Relaxed structures: Ga3AlBP5

In Ga3AlBP5, every P atom was replaced by N, As or Sb. Each began in the structure of Ga3AlBP5, and the atoms and the lattice relaxed within its symmetry.

Ga3AlBP5 (R3m), relaxed in PBEsol (our DFT code):
{"group": "R3m", "cell": {"a": 3.725, "c": 46.111}, "sites": [["Al", "3a", 0, 0, 0.2038], ["B", "3a", 0, 0, 0.5989], ["Ga", "3a", 0, 0, 0.3985], ["Ga", "3a", 0, 0, 0.8009], ["Ga", "3a", 0, 0, 0.996], ["P", "3a", 0, 0, 0.1527], ["P", "3a", 0, 0, 0.3477], ["P", "3a", 0, 0, 0.5562], ["P", "3a", 0, 0, 0.7502], ["P", "3a", 0, 0, 0.9451]]}

Ga3AlBP5 (R3m), relaxed in BEEF-vdW (VASP):
{"group": "R3m", "cell": {"a": 3.774, "c": 46.573}, "sites": [["Al", "3a", 0, 0, 0.204], ["B", "3a", 0, 0, 0.5983], ["Ga", "3a", 0, 0, 0.3986], ["Ga", "3a", 0, 0, 0.8013], ["Ga", "3a", 0, 0, 0.996], ["P", "3a", 0, 0, 0.1532], ["P", "3a", 0, 0, 0.3477], ["P", "3a", 0, 0, 0.5558], ["P", "3a", 0, 0, 0.7503], ["P", "3a", 0, 0, 0.9448]]}

Ga3AlBP5 (R3m), relaxed in r2SCAN+SOC (our DFT code):
{"group": "R3m", "cell": {"a": 3.74, "c": 46.168}, "sites": [["Al", "3a", 0, 0, 0.7962], ["B", "3a", 0, 0, 0.4013], ["Ga", "3a", 0, 0, 0.0038], ["Ga", "3a", 0, 0, 0.1991], ["Ga", "3a", 0, 0, 0.6014], ["P", "3a", 0, 0, 0.0547], ["P", "3a", 0, 0, 0.2498], ["P", "3a", 0, 0, 0.4441], ["P", "3a", 0, 0, 0.6522], ["P", "3a", 0, 0, 0.8473]]}

Ga3AlBP5 (R3m), relaxed in r2SCANh (our DFT code):
{"group": "R3m", "cell": {"a": 3.734, "c": 46.125}, "sites": [["Al", "3a", 0, 0, 0.2038], ["B", "3a", 0, 0, 0.5987], ["Ga", "3a", 0, 0, 0.3986], ["Ga", "3a", 0, 0, 0.8009], ["Ga", "3a", 0, 0, 0.9962], ["P", "3a", 0, 0, 0.1527], ["P", "3a", 0, 0, 0.3478], ["P", "3a", 0, 0, 0.5559], ["P", "3a", 0, 0, 0.7502], ["P", "3a", 0, 0, 0.9453]]}

Ga3AlBP5 (R3m), relaxed in LDA (CP2K):
{"group": "R3m", "cell": {"a": 3.702, "c": 45.779}, "sites": [["Al", "3a", 0, 0, 0.2038], ["B", "3a", 0, 0, 0.5988], ["Ga", "3a", 0, 0, 0.3985], ["Ga", "3a", 0, 0, 0.8009], ["Ga", "3a", 0, 0, 0.9961], ["P", "3a", 0, 0, 0.1528], ["P", "3a", 0, 0, 0.3477], ["P", "3a", 0, 0, 0.5561], ["P", "3a", 0, 0, 0.7502], ["P", "3a", 0, 0, 0.9451]]}

Ga3AlBN5 (R3m), unstable to distortion according to a learned potential, relaxed in r2SCAN (our DFT code):
{"group": "R3m", "cell": {"a": 3.062, "c": 37.466}, "sites": [["Al", "3a", 0, 0, 0.7949], ["B", "3a", 0, 0, 0.4042], ["Ga", "3a", 0, 0, 0.0051], ["Ga", "3a", 0, 0, 0.1975], ["Ga", "3a", 0, 0, 0.6013], ["N", "3a", 0, 0, 0.0568], ["N", "3a", 0, 0, 0.2487], ["N", "3a", 0, 0, 0.4445], ["N", "3a", 0, 0, 0.6525], ["N", "3a", 0, 0, 0.8445]]}

Ga3AlBN5 (R3m), unstable to distortion according to a learned potential, relaxed in PBEsol (our DFT code):
{"group": "R3m", "cell": {"a": 3.059, "c": 37.508}, "sites": [["Al", "3a", 0, 0, 0.2052], ["B", "3a", 0, 0, 0.596], ["Ga", "3a", 0, 0, 0.3986], ["Ga", "3a", 0, 0, 0.8025], ["Ga", "3a", 0, 0, 0.9948], ["N", "3a", 0, 0, 0.1554], ["N", "3a", 0, 0, 0.3474], ["N", "3a", 0, 0, 0.5557], ["N", "3a", 0, 0, 0.7513], ["N", "3a", 0, 0, 0.9431]]}

Ga3AlBN5 (R3m), unstable to distortion according to a learned potential, relaxed in BEEF-vdW (VASP):
{"group": "R3m", "cell": {"a": 3.098, "c": 37.873}, "sites": [["Al", "3a", 0, 0, 0.7947], ["B", "3a", 0, 0, 0.4045], ["Ga", "3a", 0, 0, 0.0053], ["Ga", "3a", 0, 0, 0.1972], ["Ga", "3a", 0, 0, 0.6012], ["N", "3a", 0, 0, 0.0572], ["N", "3a", 0, 0, 0.2486], ["N", "3a", 0, 0, 0.4445], ["N", "3a", 0, 0, 0.6526], ["N", "3a", 0, 0, 0.8442]]}

Ga3AlBN5 (R3m), unstable to distortion according to a learned potential, relaxed in r2SCAN+SOC (our DFT code):
{"group": "R3m", "cell": {"a": 3.062, "c": 37.465}, "sites": [["Al", "3a", 0, 0, 0.7949], ["B", "3a", 0, 0, 0.4042], ["Ga", "3a", 0, 0, 0.0051], ["Ga", "3a", 0, 0, 0.1975], ["Ga", "3a", 0, 0, 0.6013], ["N", "3a", 0, 0, 0.0568], ["N", "3a", 0, 0, 0.2487], ["N", "3a", 0, 0, 0.4445], ["N", "3a", 0, 0, 0.6525], ["N", "3a", 0, 0, 0.8445]]}

Ga3AlBN5 (R3m), unstable to distortion according to a learned potential, relaxed in HSE06 (our DFT code):
{"group": "R3m", "cell": {"a": 3.058, "c": 37.435}, "sites": [["Al", "3a", 0, 0, 0.7948], ["B", "3a", 0, 0, 0.4041], ["Ga", "3a", 0, 0, 0.0052], ["Ga", "3a", 0, 0, 0.1974], ["Ga", "3a", 0, 0, 0.6013], ["N", "3a", 0, 0, 0.057], ["N", "3a", 0, 0, 0.2487], ["N", "3a", 0, 0, 0.4444], ["N", "3a", 0, 0, 0.6526], ["N", "3a", 0, 0, 0.8445]]}

Ga3AlBN5 (R3m), unstable to distortion according to a learned potential, relaxed in LDA (CP2K):
{"group": "R3m", "cell": {"a": 3.04, "c": 37.317}, "sites": [["Al", "3a", 0, 0, 0.2051], ["B", "3a", 0, 0, 0.5959], ["Ga", "3a", 0, 0, 0.3987], ["Ga", "3a", 0, 0, 0.8026], ["Ga", "3a", 0, 0, 0.9947], ["N", "3a", 0, 0, 0.1556], ["N", "3a", 0, 0, 0.3474], ["N", "3a", 0, 0, 0.5555], ["N", "3a", 0, 0, 0.7514], ["N", "3a", 0, 0, 0.9429]]}

Ga3AlBAs5 (R3m), relaxed in r2SCAN (our DFT code):
{"group": "R3m", "cell": {"a": 3.895, "c": 47.998}, "sites": [["Al", "3a", 0, 0, 0.7964], ["As", "3a", 0, 0, 0.0545], ["As", "3a", 0, 0, 0.2498], ["As", "3a", 0, 0, 0.4447], ["As", "3a", 0, 0, 0.6521], ["As", "3a", 0, 0, 0.8474], ["B", "3a", 0, 0, 0.4013], ["Ga", "3a", 0, 0, 0.0035], ["Ga", "3a", 0, 0, 0.199], ["Ga", "3a", 0, 0, 0.6013]]}

Ga3AlBAs5 (R3m), relaxed in PBEsol (our DFT code):
{"group": "R3m", "cell": {"a": 3.884, "c": 47.97}, "sites": [["Al", "3a", 0, 0, 0.2037], ["As", "3a", 0, 0, 0.1527], ["As", "3a", 0, 0, 0.3478], ["As", "3a", 0, 0, 0.5557], ["As", "3a", 0, 0, 0.7502], ["As", "3a", 0, 0, 0.9452], ["B", "3a", 0, 0, 0.5989], ["Ga", "3a", 0, 0, 0.3986], ["Ga", "3a", 0, 0, 0.8009], ["Ga", "3a", 0, 0, 0.9962]]}

Ga3AlBAs5 (R3m), relaxed in BEEF-vdW (VASP):
{"group": "R3m", "cell": {"a": 3.959, "c": 48.774}, "sites": [["Al", "3a", 0, 0, 0.204], ["As", "3a", 0, 0, 0.1531], ["As", "3a", 0, 0, 0.3477], ["As", "3a", 0, 0, 0.5554], ["As", "3a", 0, 0, 0.7504], ["As", "3a", 0, 0, 0.945], ["B", "3a", 0, 0, 0.5984], ["Ga", "3a", 0, 0, 0.3987], ["Ga", "3a", 0, 0, 0.8013], ["Ga", "3a", 0, 0, 0.9961]]}

Ga3AlBAs5 (R3m), relaxed in r2SCAN+SOC (our DFT code):
{"group": "R3m", "cell": {"a": 3.895, "c": 47.997}, "sites": [["Al", "3a", 0, 0, 0.7964], ["As", "3a", 0, 0, 0.0545], ["As", "3a", 0, 0, 0.2498], ["As", "3a", 0, 0, 0.4446], ["As", "3a", 0, 0, 0.6521], ["As", "3a", 0, 0, 0.8474], ["B", "3a", 0, 0, 0.4013], ["Ga", "3a", 0, 0, 0.0035], ["Ga", "3a", 0, 0, 0.199], ["Ga", "3a", 0, 0, 0.6013]]}

Ga3AlBAs5 (R3m), relaxed in r2SCANh (our DFT code):
{"group": "R3m", "cell": {"a": 3.885, "c": 47.932}, "sites": [["Al", "3a", 0, 0, 0.7964], ["As", "3a", 0, 0, 0.0545], ["As", "3a", 0, 0, 0.2498], ["As", "3a", 0, 0, 0.4446], ["As", "3a", 0, 0, 0.6521], ["As", "3a", 0, 0, 0.8474], ["B", "3a", 0, 0, 0.4013], ["Ga", "3a", 0, 0, 0.0035], ["Ga", "3a", 0, 0, 0.1991], ["Ga", "3a", 0, 0, 0.6013]]}

Ga3AlBAs5 (R3m), relaxed in HSE06 (our DFT code):
{"group": "R3m", "cell": {"a": 3.897, "c": 48.1}, "sites": [["Al", "3a", 0, 0, 0.2037], ["As", "3a", 0, 0, 0.1528], ["As", "3a", 0, 0, 0.3478], ["As", "3a", 0, 0, 0.5555], ["As", "3a", 0, 0, 0.7503], ["As", "3a", 0, 0, 0.9452], ["B", "3a", 0, 0, 0.5986], ["Ga", "3a", 0, 0, 0.3987], ["Ga", "3a", 0, 0, 0.8011], ["Ga", "3a", 0, 0, 0.9963]]}

Ga3AlBAs5 (R3m), relaxed in LDA (CP2K):
{"group": "R3m", "cell": {"a": 3.859, "c": 47.606}, "sites": [["Al", "3a", 0, 0, 0.2038], ["As", "3a", 0, 0, 0.1528], ["As", "3a", 0, 0, 0.3478], ["As", "3a", 0, 0, 0.5556], ["As", "3a", 0, 0, 0.7502], ["As", "3a", 0, 0, 0.9452], ["B", "3a", 0, 0, 0.5989], ["Ga", "3a", 0, 0, 0.3986], ["Ga", "3a", 0, 0, 0.801], ["Ga", "3a", 0, 0, 0.9962]]}

Ga3AlBSb5 (R3m), relaxed in r2SCAN (our DFT code):
{"group": "R3m", "cell": {"a": 4.224, "c": 52.104}, "sites": [["Al", "3a", 0, 0, 0.7966], ["B", "3a", 0, 0, 0.4006], ["Ga", "3a", 0, 0, 0.0035], ["Ga", "3a", 0, 0, 0.1993], ["Ga", "3a", 0, 0, 0.6014], ["Sb", "3a", 0, 0, 0.0542], ["Sb", "3a", 0, 0, 0.25], ["Sb", "3a", 0, 0, 0.4447], ["Sb", "3a", 0, 0, 0.6521], ["Sb", "3a", 0, 0, 0.8478]]}

Ga3AlBSb5 (R3m), relaxed in PBEsol (our DFT code):
{"group": "R3m", "cell": {"a": 4.202, "c": 51.958}, "sites": [["Al", "3a", 0, 0, 0.7966], ["B", "3a", 0, 0, 0.4004], ["Ga", "3a", 0, 0, 0.0037], ["Ga", "3a", 0, 0, 0.1993], ["Ga", "3a", 0, 0, 0.6015], ["Sb", "3a", 0, 0, 0.0544], ["Sb", "3a", 0, 0, 0.25], ["Sb", "3a", 0, 0, 0.4444], ["Sb", "3a", 0, 0, 0.6521], ["Sb", "3a", 0, 0, 0.8477]]}

Ga3AlBSb5 (R3m), relaxed in BEEF-vdW (VASP):
{"group": "R3m", "cell": {"a": 4.293, "c": 52.946}, "sites": [["Al", "3a", 0, 0, 0.2037], ["B", "3a", 0, 0, 0.5991], ["Ga", "3a", 0, 0, 0.3986], ["Ga", "3a", 0, 0, 0.801], ["Ga", "3a", 0, 0, 0.9962], ["Sb", "3a", 0, 0, 0.1527], ["Sb", "3a", 0, 0, 0.3478], ["Sb", "3a", 0, 0, 0.5553], ["Sb", "3a", 0, 0, 0.7502], ["Sb", "3a", 0, 0, 0.9453]]}

Ga3AlBSb5 (R3m), relaxed in r2SCAN+SOC (our DFT code):
{"group": "R3m", "cell": {"a": 4.224, "c": 52.103}, "sites": [["Al", "3a", 0, 0, 0.2034], ["B", "3a", 0, 0, 0.5994], ["Ga", "3a", 0, 0, 0.3986], ["Ga", "3a", 0, 0, 0.8007], ["Ga", "3a", 0, 0, 0.9965], ["Sb", "3a", 0, 0, 0.1522], ["Sb", "3a", 0, 0, 0.3479], ["Sb", "3a", 0, 0, 0.5553], ["Sb", "3a", 0, 0, 0.75], ["Sb", "3a", 0, 0, 0.9458]]}

Ga3AlBSb5 (R3m), relaxed in HSE06 (our DFT code):
{"group": "R3m", "cell": {"a": 4.219, "c": 52.118}, "sites": [["Al", "3a", 0, 0, 0.2035], ["B", "3a", 0, 0, 0.5993], ["Ga", "3a", 0, 0, 0.3986], ["Ga", "3a", 0, 0, 0.8008], ["Ga", "3a", 0, 0, 0.9964], ["Sb", "3a", 0, 0, 0.1524], ["Sb", "3a", 0, 0, 0.3479], ["Sb", "3a", 0, 0, 0.5554], ["Sb", "3a", 0, 0, 0.7501], ["Sb", "3a", 0, 0, 0.9456]]}

Ga3AlBSb5 (R3m), relaxed in LDA (CP2K):
{"group": "R3m", "cell": {"a": 4.17, "c": 51.474}, "sites": [["Al", "3a", 0, 0, 0.2034], ["B", "3a", 0, 0, 0.5995], ["Ga", "3a", 0, 0, 0.3986], ["Ga", "3a", 0, 0, 0.8007], ["Ga", "3a", 0, 0, 0.9964], ["Sb", "3a", 0, 0, 0.1523], ["Sb", "3a", 0, 0, 0.3479], ["Sb", "3a", 0, 0, 0.5554], ["Sb", "3a", 0, 0, 0.75], ["Sb", "3a", 0, 0, 0.9457]]}

Ga3AlBAs5 (R3m), held on the lattice of Ga3AlBP5, relaxed in r2SCAN (our DFT code):
{"group": "R3m", "cell": {"a": 3.74, "c": 46.168}, "sites": [["Al", "3a", 0, 0, 0.7966], ["As", "3a", 0, 0, 0.0546], ["As", "3a", 0, 0, 0.2498], ["As", "3a", 0, 0, 0.4444], ["As", "3a", 0, 0, 0.6521], ["As", "3a", 0, 0, 0.8473], ["B", "3a", 0, 0, 0.4006], ["Ga", "3a", 0, 0, 0.0038], ["Ga", "3a", 0, 0, 0.1993], ["Ga", "3a", 0, 0, 0.6015]]}

Ga3AlBAs5 (R3m), held on the lattice of Ga3AlBP5, relaxed in PBEsol (our DFT code):
{"group": "R3m", "cell": {"a": 3.725, "c": 46.111}, "sites": [["Al", "3a", 0, 0, 0.7966], ["As", "3a", 0, 0, 0.0548], ["As", "3a", 0, 0, 0.2498], ["As", "3a", 0, 0, 0.4441], ["As", "3a", 0, 0, 0.6521], ["As", "3a", 0, 0, 0.8473], ["B", "3a", 0, 0, 0.4003], ["Ga", "3a", 0, 0, 0.004], ["Ga", "3a", 0, 0, 0.1993], ["Ga", "3a", 0, 0, 0.6017]]}

Ga3AlBAs5 (R3m), held on the lattice of Ga3AlBP5, relaxed in BEEF-vdW (VASP):
{"group": "R3m", "cell": {"a": 3.775, "c": 46.574}, "sites": [["Al", "3a", 0, 0, 0.2036], ["As", "3a", 0, 0, 0.1531], ["As", "3a", 0, 0, 0.3478], ["As", "3a", 0, 0, 0.5556], ["As", "3a", 0, 0, 0.7503], ["As", "3a", 0, 0, 0.945], ["B", "3a", 0, 0, 0.5993], ["Ga", "3a", 0, 0, 0.3985], ["Ga", "3a", 0, 0, 0.801], ["Ga", "3a", 0, 0, 0.9959]]}

Ga3AlBAs5 (R3m), held on the lattice of Ga3AlBP5, relaxed in r2SCAN+SOC (our DFT code):
{"group": "R3m", "cell": {"a": 3.74, "c": 46.168}, "sites": [["Al", "3a", 0, 0, 0.7966], ["As", "3a", 0, 0, 0.0546], ["As", "3a", 0, 0, 0.2498], ["As", "3a", 0, 0, 0.4444], ["As", "3a", 0, 0, 0.6521], ["As", "3a", 0, 0, 0.8473], ["B", "3a", 0, 0, 0.4006], ["Ga", "3a", 0, 0, 0.0038], ["Ga", "3a", 0, 0, 0.1993], ["Ga", "3a", 0, 0, 0.6015]]}

Ga3AlBAs5 (R3m), held on the lattice of Ga3AlBP5, relaxed in HSE06 (our DFT code):
{"group": "R3m", "cell": {"a": 3.74, "c": 46.241}, "sites": [["Al", "3a", 0, 0, 0.7965], ["As", "3a", 0, 0, 0.0549], ["As", "3a", 0, 0, 0.2497], ["As", "3a", 0, 0, 0.4443], ["As", "3a", 0, 0, 0.6522], ["As", "3a", 0, 0, 0.8471], ["B", "3a", 0, 0, 0.4006], ["Ga", "3a", 0, 0, 0.004], ["Ga", "3a", 0, 0, 0.1992], ["Ga", "3a", 0, 0, 0.6016]]}

Ga3AlBAs5 (R3m), held on the lattice of Ga3AlBP5, relaxed in LDA (CP2K):
{"group": "R3m", "cell": {"a": 3.702, "c": 45.781}, "sites": [["Al", "3a", 0, 0, 0.7964], ["As", "3a", 0, 0, 0.055], ["As", "3a", 0, 0, 0.2497], ["As", "3a", 0, 0, 0.4442], ["As", "3a", 0, 0, 0.6522], ["As", "3a", 0, 0, 0.8471], ["B", "3a", 0, 0, 0.4004], ["Ga", "3a", 0, 0, 0.0041], ["Ga", "3a", 0, 0, 0.1992], ["Ga", "3a", 0, 0, 0.6016]]}
